Relaxed structures: Al2SeS

The S and Se atoms of Al2SeS were arranged in different patterns on the sites that they share. All patterns used one cell of 16 atoms with 8 of these sites, and the atoms and the lattice relaxed.

Al2SeS (P3m1), relaxed in PBE+D3(BJ) (GPAW):
{"group": "P3m1", "cell": {"a": 3.638, "c": 32.022}, "sites": [["Al", "1a", 0, 0, 0.3342], ["Al", "1a", 0, 0, 0.4144], ["Al", "1a", 0, 0, 0.8342], ["Al", "1a", 0, 0, 0.9143], ["Al", "1c", "2/3", "1/3", 0.0843], ["Al", "1c", "2/3", "1/3", 0.1644], ["Al", "1c", "2/3", "1/3", 0.5841], ["Al", "1c", "2/3", "1/3", 0.6643], ["S", "1a", 0, 0, 0.0521], ["S", "1a", 0, 0, 0.5519], ["S", "1a", 0, 0, 0.6964], ["S", "1c", "2/3", "1/3", 0.3021], ["Se", "1a", 0, 0, 0.2025], ["Se", "1c", "2/3", "1/3", 0.4524], ["Se", "1c", "2/3", "1/3", 0.7961], ["Se", "1c", "2/3", "1/3", 0.9523]]}

Al2SeS (P63mc), relaxed in PBE+D3(BJ) (GPAW):
{"group": "P6_3mc", "cell": {"a": 3.638, "c": 16.011}, "sites": [["Al", "2b", "1/3", "2/3", 0.6728], ["Al", "2b", "1/3", "2/3", 0.8331], ["S", "2b", "1/3", "2/3", 0.3974], ["Se", "2b", "1/3", "2/3", 0.0967]]}
